Relaxed structures: BeZn7Te8

The amount of Sb in BeZn7Te8 was varied, by putting it in place of one Te atom (site 3 of 4) in cells of 32 and 16 atoms. In each cell the atoms and the lattice relaxed.

BeZn7Te8 (Amm2), relaxed in r2SCAN+SOC:
{"group": "Amm2", "cell": {"a": 8.573, "b": 8.569, "c": 12.107}, "sites": [["Be", "2b", 0.5, 0, 0.7491], ["Te", "4c", 0.25, 0, 0.1251], ["Te", "4c", 0.263, 0, 0.63], ["Te", "4d", 0, 0.2488, 0.3774], ["Te", "4e", 0.5, 0.2381, 0.8675], ["Zn", "2a", 0, 0, 0.2506], ["Zn", "2a", 0, 0, 0.7499], ["Zn", "2b", 0.5, 0, 0.2505], ["Zn", "8f", 0.2549, 0.2493, 0.4999]]}

Sb substituting for Te (site 3 of 4) in BeZn7Te8 (Amm2), 6.25% Sb, relaxed in r2SCAN:
32
Lattice="0 -8.552 0.0013 8.506 0 0 0 -0.0018 12.1861" pbc="T T T"
Zn 2.167 -6.416 0.011
Zn 6.339 -6.416 0.011
Te 2.132 -0.012 1.524
Te 6.374 -0.012 1.524
Te 2.23 -4.272 1.574
Te 6.276 -4.272 1.574
Be 4.253 -4.282 3.024
Zn 0 -8.54 3.058
Zn 4.253 -8.496 3.102
Zn 0 -4.279 3.053
Sb 4.253 -6.285 4.435
Te 4.253 -2.236 4.465
Te 0 -6.421 4.615
Te 0 -2.124 4.598
Zn 2.249 -6.429 6.091
Zn 6.257 -6.429 6.091
Zn 2.179 -2.136 6.089
Zn 6.327 -2.136 6.089
Te 2.122 -4.282 7.619
Te 6.384 -4.282 7.619
Te 2.235 -0.008 7.682
Te 6.271 -0.008 7.682
Zn 4.253 -4.276 9.147
Zn 0 -0.005 9.139
Be 4.253 -0.008 9.132
Zn 0 -4.28 9.159
Te 4.253 -6.519 10.574
Te 4.253 -2.041 10.577
Te 0 -6.411 10.691
Te 0 -2.15 10.685
Zn 2.161 -2.149 12.182
Zn 6.345 -2.149 12.182

Sb substituting for Te (site 3 of 4) in BeZn7Te8 (Amm2), 6.25% Sb, relaxed in PBEsol:
32
Lattice="0 -8.4815 0.0017 8.4398 0 0 0 -0.0025 12.0852" pbc="T T T"
Zn 2.153 -6.362 0.013
Zn 6.287 -6.362 0.013
Te 2.119 -0.013 1.513
Te 6.321 -0.013 1.513
Te 2.216 -4.236 1.566
Te 6.224 -4.236 1.566
Zn 0 -8.467 3.033
Zn 0 -4.246 3.03
Be 4.22 -4.236 2.994
Zn 4.22 -8.429 3.081
Sb 4.22 -6.224 4.393
Te 4.22 -2.222 4.425
Te 0 -6.369 4.583
Te 0 -2.106 4.562
Zn 2.232 -6.381 6.035
Zn 6.208 -6.381 6.035
Zn 2.163 -2.119 6.04
Zn 6.277 -2.119 6.04
Te 2.104 -4.251 7.554
Te 6.336 -4.251 7.554
Te 2.221 -0.008 7.621
Te 6.219 -0.008 7.621
Zn 0 -4.244 9.084
Zn 4.22 -4.242 9.07
Zn 0 -0.004 9.06
Be 4.22 -0.009 9.056
Te 4.22 -6.469 10.483
Te 4.22 -2.022 10.485
Te 0 -6.358 10.606
Te 0 -2.13 10.598
Zn 2.145 -2.133 12.081
Zn 6.295 -2.133 12.081

Sb substituting for Te (site 3 of 4) in BeZn7Te8 (Amm2), 6.25% Sb, relaxed in HSE06:
32
Lattice="0 -8.5927 0.0064 8.5293 0 0 0 -0.0091 12.2447" pbc="T T T"
Zn 2.179 -6.444 0.013
Zn 6.351 -6.444 0.013
Te 2.137 -0.008 1.528
Te 6.392 -0.008 1.528
Te 2.249 -4.291 1.588
Te 6.28 -4.291 1.588
Be 4.265 -4.298 3.034
Zn 0 -8.585 3.073
Zn 4.265 -8.554 3.115
Zn 0 -4.292 3.065
Sb 4.265 -6.308 4.432
Te 4.265 -2.264 4.474
Te 0 -6.45 4.635
Te 0 -2.132 4.622
Zn 2.261 -6.468 6.145
Zn 6.269 -6.468 6.145
Zn 2.19 -2.152 6.116
Zn 6.339 -2.152 6.116
Te 2.129 -4.303 7.659
Te 6.4 -4.303 7.659
Te 2.255 -0.018 7.73
Te 6.274 -0.018 7.73
Zn 0 -4.308 9.21
Zn 4.265 -4.301 9.2
Zn 0 -0.013 9.189
Be 4.265 -0.016 9.18
Te 4.265 -6.568 10.617
Te 4.265 -2.043 10.621
Te 0 -6.447 10.748
Te 0 -2.167 10.743
Zn 2.172 -2.165 12.245
Zn 6.357 -2.165 12.245

Sb substituting for Te (site 3 of 4) in BeZn7Te8 (Amm2), 12.5% Sb, relaxed in r2SCAN:
16
Lattice="0 4.2862 6.1297 0 -4.2876 6.1309 8.4093 0 0" pbc="T T T"
Te 2.107 -0.012 1.527
Te 6.302 -0.012 1.527
Zn 0 0.007 3.086
Zn 4.205 0.051 3.128
Te 4.205 -2.243 4.484
Sb 4.205 2.267 4.453
Te 0 -2.134 4.617
Te 0 2.139 4.63
Zn 2.156 -2.15 6.136
Zn 6.253 -2.15 6.136
Zn 2.215 2.126 6.142
Zn 6.194 2.126 6.142
Te 2.205 -0.008 7.713
Te 6.204 -0.008 7.713
Zn 0 -0.001 9.203
Be 4.205 -0.005 9.184

Sb substituting for Te (site 3 of 4) in BeZn7Te8 (Amm2), 12.5% Sb, relaxed in PBEsol:
16
Lattice="0 4.2509 6.077 0 -4.2578 6.0821 8.3371 0 0" pbc="T T T"
Te 2.09 -0.016 1.513
Te 6.247 -0.016 1.513
Zn 0 0.009 3.063
Zn 4.169 0.046 3.104
Te 4.169 -2.231 4.442
Sb 4.169 2.257 4.408
Te 0 -2.118 4.581
Te 0 2.123 4.595
Zn 2.139 -2.137 6.09
Zn 6.198 -2.137 6.09
Zn 2.198 2.101 6.088
Zn 6.14 2.101 6.088
Te 2.189 -0.012 7.652
Te 6.148 -0.012 7.652
Zn 0 -0.006 9.129
Be 4.169 0.001 9.105

Sb substituting for Te (site 3 of 4) in BeZn7Te8 (Amm2), 12.5% Sb, relaxed in r2SCAN+SOC:
16
Lattice="0 4.2696 6.0998 0 -4.2929 6.1164 8.4639 0 0" pbc="T T T"
Te 2.12 -0.014 1.526
Te 6.344 -0.014 1.526
Zn 0 0 3.075
Zn 4.232 0.042 3.116
Sb 4.232 2.266 4.444
Te 4.232 -2.247 4.478
Te 0 -2.139 4.609
Te 0 2.129 4.615
Zn 2.167 -2.158 6.12
Zn 6.297 -2.158 6.12
Zn 2.227 2.106 6.096
Zn 6.237 2.106 6.096
Te 2.217 -0.015 7.688
Te 6.247 -0.015 7.688
Be 4.232 -0.028 9.148
Zn 0 -0.024 9.169

Sb substituting for Te (site 3 of 4) in BeZn7Te8 (Amm2), 12.5% Sb, relaxed in HSE06:
16
Lattice="0 4.2943 6.123 0 -4.3389 6.1545 8.4476 0 0" pbc="T T T"
Te 2.123 -0.008 1.524
Te 6.324 -0.008 1.524
Zn 0 -0.012 3.08
Zn 4.224 0.022 3.14
Sb 4.224 2.289 4.43
Te 4.224 -2.281 4.487
Te 0 -2.154 4.632
Te 0 2.143 4.625
Zn 2.17 -2.186 6.152
Zn 6.278 -2.186 6.152
Zn 2.227 2.101 6.152
Zn 6.221 2.101 6.152
Te 2.228 -0.032 7.734
Te 6.22 -0.032 7.734
Zn 0 -0.03 9.219
Be 4.224 -0.037 9.205
